Relaxed structures: OsPAs

Hydrostatic pressure was applied to OsPAs. The atoms and the lattice relaxed at each pressure.

OsPAs (Pmn21), at 2 GPa, relaxed in PBE (VASP):
{"group": "Pmn2_1", "cell": {"a": 2.983, "b": 5.298, "c": 6.075}, "sites": [["As", "2a", 0, 0.9106, 0.3712], ["Os", "2a", 0, 0.7322, 0.9947], ["P", "2a", 0, 0.5768, 0.6342]]}

OsPAs (Pmn21), at 4 GPa, relaxed in PBE (VASP):
{"group": "Pmn2_1", "cell": {"a": 2.969, "b": 5.283, "c": 6.058}, "sites": [["As", "2a", 0, 0.9102, 0.3712], ["Os", "2a", 0, 0.7324, 0.9947], ["P", "2a", 0, 0.5773, 0.6342]]}

OsPAs (Pmn21), at 6 GPa, relaxed in PBE (VASP):
{"group": "Pmn2_1", "cell": {"a": 2.956, "b": 5.269, "c": 6.042}, "sites": [["As", "2a", 0, 0.9098, 0.3711], ["Os", "2a", 0, 0.7325, 0.9946], ["P", "2a", 0, 0.5778, 0.6342]]}

OsPAs (Pmn21), at 8 GPa, relaxed in PBE (VASP):
{"group": "Pmn2_1", "cell": {"a": 2.944, "b": 5.256, "c": 6.027}, "sites": [["As", "2a", 0, 0.9095, 0.3711], ["Os", "2a", 0, 0.7327, 0.9946], ["P", "2a", 0, 0.5782, 0.6342]]}
